Relaxed structures: SnGe3Te4

In SnGe3Te4, one Ge atom in 12 was replaced by Al or Hg. All runs used one cell of 32 atoms, in which the atoms and the lattice relaxed.

SnGe3Te4 (R3m), relaxed in r2SCAN:
{"group": "R3m", "cell": {"a": 8.525, "c": 11.34}, "sites": [["Ge", "9b", 0.0008, 0.5004, 0.9873], ["Sn", "3a", 0, 0, 0.0072], ["Te", "3a", 0, 0, 0.529], ["Te", "9b", 0.1697, 0.3394, 0.862]]}

SnGe3Te4 (R3m), relaxed in PBE0:
{"group": "R3m", "cell": {"a": 8.501, "c": 11.322}, "sites": [["Ge", "9b", 0.001, 0.5005, 0.9876], ["Sn", "3a", 0, 0, 0.0066], ["Te", "3a", 0, 0, 0.5283], ["Te", "9b", 0.1697, 0.3395, 0.8621]]}

SnGe3Te4 (R3m), relaxed in HSE06:
{"group": "R3m", "cell": {"a": 8.513, "c": 11.196}, "sites": [["Ge", "9b", 0.001, 0.5005, 0.9887], ["Sn", "3a", 0, 0, 0.0072], ["Te", "3a", 0, 0, 0.5275], ["Te", "9b", 0.1698, 0.3396, 0.861]]}

Al substituting for Ge in SnGe3Te4 (R3m), 1 in 12, relaxed in r2SCAN:
32
Lattice="0 9.8211 3.7775 8.5001 -4.9068 3.7672 8.5001 4.9068 -3.7672" pbc="T T T"
Ge 6.364 3.672 0.129
Ge 10.637 3.672 0.129
Al 8.5 7.372 0.065
Ge 6.371 11.051 0.135
Ge 10.63 11.051 0.135
Ge 4.226 0.015 0.165
Ge 12.774 0.015 0.165
Ge 2.116 3.673 0.182
Ge 14.884 3.673 0.182
Te 8.5 4.933 1.499
Te 6.435 8.598 1.507
Te 10.566 8.598 1.507
Te 6.335 1.242 1.551
Te 10.666 1.242 1.551
Te 2.106 1.274 1.647
Te 14.894 1.274 1.647
Te 4.248 4.867 1.576
Te 12.753 4.867 1.576
Te 8.5 12.236 1.57
Sn 4.274 2.46 3.685
Sn 12.726 2.46 3.685
Sn 8.5 9.808 3.66
Ge 8.5 2.447 3.934
Ge 6.381 6.148 3.903
Ge 10.619 6.148 3.903
Te 6.425 3.713 5.335
Te 10.576 3.713 5.335
Te 8.5 7.329 5.337
Te 4.253 7.37 5.333
Te 12.747 7.37 5.333
Te 8.5 -0.068 5.427
Sn 8.5 4.928 7.477

Al substituting for Ge in SnGe3Te4 (R3m), 1 in 12, relaxed in PBEsol:
32
Lattice="0 9.7658 3.5603 8.4536 -4.8827 3.5597 8.4536 4.8827 -3.5597" pbc="T T T"
Ge 4.221 -0.011 0.05
Ge 12.687 -0.011 0.05
Ge 6.359 3.664 0.05
Ge 10.549 3.664 0.05
Al 8.454 7.317 -0.021
Ge 6.322 10.992 0.049
Ge 10.586 10.992 0.049
Ge 2.094 3.665 0.062
Ge 14.813 3.665 0.062
Te 6.312 1.227 1.544
Te 10.595 1.227 1.544
Te 8.454 4.91 1.509
Te 6.385 8.549 1.517
Te 10.522 8.549 1.517
Te 2.093 1.26 1.602
Te 14.814 1.26 1.602
Te 4.226 4.851 1.551
Te 12.681 4.851 1.551
Te 8.454 12.177 1.552
Sn 8.454 9.755 3.446
Sn 4.239 2.443 3.462
Sn 12.669 2.443 3.462
Ge 8.454 2.427 3.607
Ge 6.333 6.115 3.599
Ge 10.574 6.115 3.599
Te 8.454 -0.049 5.146
Te 6.377 3.683 5.103
Te 10.531 3.683 5.103
Te 4.231 7.331 5.089
Te 8.454 7.295 5.113
Te 12.676 7.331 5.089
Sn 8.454 4.886 7.03

Al substituting for Ge in SnGe3Te4 (R3m), 1 in 12, relaxed in HSE06:
32
Lattice="0 9.8074 3.7224 8.4901 -4.9017 3.7168 8.4901 4.9017 -3.7168" pbc="T T T"
Al 8.49 7.363 0.042
Ge 4.23 0.013 0.133
Ge 12.75 0.013 0.133
Ge 2.12 3.669 0.149
Ge 6.36 3.666 0.114
Ge 10.621 3.666 0.114
Ge 14.86 3.669 0.149
Ge 6.364 11.035 0.12
Ge 10.616 11.035 0.12
Te 6.327 1.243 1.543
Te 10.653 1.243 1.543
Te 8.49 4.922 1.505
Te 6.426 8.589 1.506
Te 10.555 8.589 1.506
Te 2.11 1.274 1.622
Te 14.87 1.274 1.622
Te 4.241 4.858 1.565
Te 12.739 4.858 1.565
Te 8.49 12.22 1.563
Sn 4.264 2.454 3.64
Sn 12.716 2.454 3.64
Sn 8.49 9.795 3.614
Ge 6.372 6.134 3.833
Ge 10.608 6.134 3.833
Ge 8.49 2.455 3.852
Te 6.413 3.707 5.277
Te 10.567 3.707 5.277
Te 8.49 7.314 5.27
Te 4.248 7.36 5.275
Te 12.732 7.36 5.275
Te 8.49 -0.062 5.351
Sn 8.49 4.913 7.371

Hg substituting for Ge in SnGe3Te4 (R3m), 1 in 12, relaxed in r2SCAN (doubtful):
32
Lattice="0 9.8859 3.7985 8.5324 -4.9423 3.7972 8.5324 4.9423 -3.7972" pbc="T T T"
Ge 4.215 0.033 0.128
Ge 12.85 0.033 0.128
Ge 6.366 3.648 0.113
Ge 10.698 3.648 0.113
Ge 2.115 3.703 0.148
Ge 14.95 3.703 0.148
Ge 6.374 11.16 0.124
Ge 10.691 11.16 0.124
Hg 8.532 7.36 0.707
Te 6.341 1.236 1.524
Te 10.724 1.236 1.524
Te 8.532 12.333 1.547
Te 2.125 1.294 1.582
Te 14.94 1.294 1.582
Te 8.532 4.69 1.594
Te 4.259 4.891 1.551
Te 12.805 4.891 1.551
Te 6.257 8.801 1.616
Te 10.808 8.801 1.616
Sn 4.286 2.472 3.692
Sn 12.779 2.472 3.692
Sn 8.532 9.882 3.661
Ge 8.532 2.432 3.935
Ge 6.402 6.175 3.911
Ge 10.662 6.175 3.911
Te 6.455 3.732 5.325
Te 10.61 3.732 5.325
Te 4.279 7.441 5.328
Te 8.532 7.371 5.323
Te 12.786 7.441 5.328
Te 8.532 -0.031 5.378
Sn 8.532 4.97 7.505

Hg substituting for Ge in SnGe3Te4 (R3m), 1 in 12, relaxed in PBEsol:
32
Lattice="0 9.7954 3.5494 8.4735 -4.9027 3.5626 8.4735 4.9027 -3.5626" pbc="T T T"
Ge 4.209 0.001 0.018
Ge 12.738 0.001 0.018
Ge 2.083 3.673 0.046
Ge 6.381 3.65 0.048
Ge 10.566 3.65 0.048
Ge 14.864 3.673 0.046
Ge 6.312 11.038 0.039
Ge 10.635 11.038 0.039
Hg 8.474 7.31 0.18
Te 6.32 1.229 1.524
Te 10.627 1.229 1.524
Te 4.234 4.868 1.539
Te 12.713 4.868 1.539
Te 8.474 12.226 1.534
Te 2.1 1.277 1.564
Te 14.847 1.277 1.564
Te 8.474 4.764 1.6
Te 6.265 8.668 1.596
Te 10.682 8.668 1.596
Sn 4.241 2.439 3.438
Sn 12.706 2.439 3.438
Sn 8.474 9.778 3.406
Ge 8.474 2.398 3.58
Ge 6.34 6.124 3.576
Ge 10.607 6.124 3.576
Te 8.474 -0.038 5.112
Te 6.392 3.69 5.077
Te 10.555 3.69 5.077
Te 8.474 7.316 5.081
Te 4.246 7.372 5.068
Te 12.701 7.372 5.068
Sn 8.474 4.897 6.999

Hg substituting for Ge in SnGe3Te4 (R3m), 1 in 12, relaxed in PBE0:
32
Lattice="0 9.8581 3.8138 8.5029 -4.9274 3.8098 8.5029 4.9274 -3.8098" pbc="T T T"
Ge 4.196 0.038 0.132
Ge 12.81 0.038 0.132
Ge 6.334 3.64 0.107
Ge 10.672 3.64 0.107
Ge 2.111 3.692 0.138
Ge 14.895 3.692 0.138
Ge 6.36 11.129 0.122
Ge 10.646 11.129 0.122
Hg 8.503 7.345 0.821
Te 6.319 1.238 1.523
Te 10.687 1.238 1.523
Te 4.243 4.876 1.546
Te 12.763 4.876 1.546
Te 8.503 12.299 1.546
Te 2.118 1.29 1.574
Te 14.887 1.29 1.574
Te 8.503 4.671 1.597
Te 6.227 8.779 1.618
Te 10.779 8.779 1.618
Sn 4.271 2.461 3.71
Sn 12.735 2.461 3.71
Sn 8.503 9.86 3.691
Ge 6.379 6.151 3.93
Ge 10.627 6.151 3.93
Ge 8.503 2.423 3.951
Te 6.428 3.718 5.339
Te 10.577 3.718 5.339
Te 8.503 7.349 5.337
Te 8.503 -0.028 5.39
Te 4.259 7.416 5.352
Te 12.746 7.416 5.352
Sn 8.503 4.956 7.535

Hg substituting for Ge in SnGe3Te4 (R3m), 1 in 12, relaxed in HSE06:
32
Lattice="0 9.8622 3.7557 8.5094 -4.934 3.7634 8.5094 4.934 -3.7634" pbc="T T T"
Ge 4.204 0.035 0.112
Ge 12.815 0.035 0.112
Ge 6.349 3.643 0.101
Ge 10.67 3.643 0.101
Ge 2.112 3.693 0.122
Ge 14.907 3.693 0.122
Ge 6.362 11.131 0.106
Ge 10.657 11.131 0.106
Hg 8.509 7.34 0.67
Te 6.325 1.239 1.521
Te 10.694 1.239 1.521
Te 4.246 4.88 1.543
Te 12.773 4.88 1.543
Te 8.509 12.307 1.538
Te 2.115 1.297 1.571
Te 14.903 1.297 1.571
Te 8.509 4.695 1.598
Te 6.243 8.779 1.609
Te 10.775 8.779 1.609
Sn 8.509 9.856 3.623
Sn 4.271 2.459 3.654
Sn 12.748 2.459 3.654
Ge 8.509 2.422 3.88
Ge 6.386 6.151 3.858
Ge 10.633 6.151 3.858
Te 8.509 -0.029 5.327
Te 6.433 3.72 5.281
Te 10.586 3.72 5.281
Te 8.509 7.349 5.279
Te 4.264 7.422 5.285
Te 12.754 7.422 5.285
Sn 8.509 4.949 7.424
